Relaxed structures: Hf2TiN3

In Hf2TiN3, a fraction x of the Ti atoms was replaced by Cr. Every composition used one cell of 12 atoms with 2 of these sites, and the atoms and the lattice relaxed.

Hf2CrN3 (Fmmm), spin-polarized, relaxed in PBE (VASP):
{"group": "Fmmm", "cell": {"a": 4.467, "b": 4.468, "c": 13.259}, "sites": [["Cr", "4b", 0, 0, 0.5], ["Hf", "8i", 0, 0, 0.1571], ["N", "4a", 0, 0, 0], ["N", "8i", 0, 0, 0.3351]]}
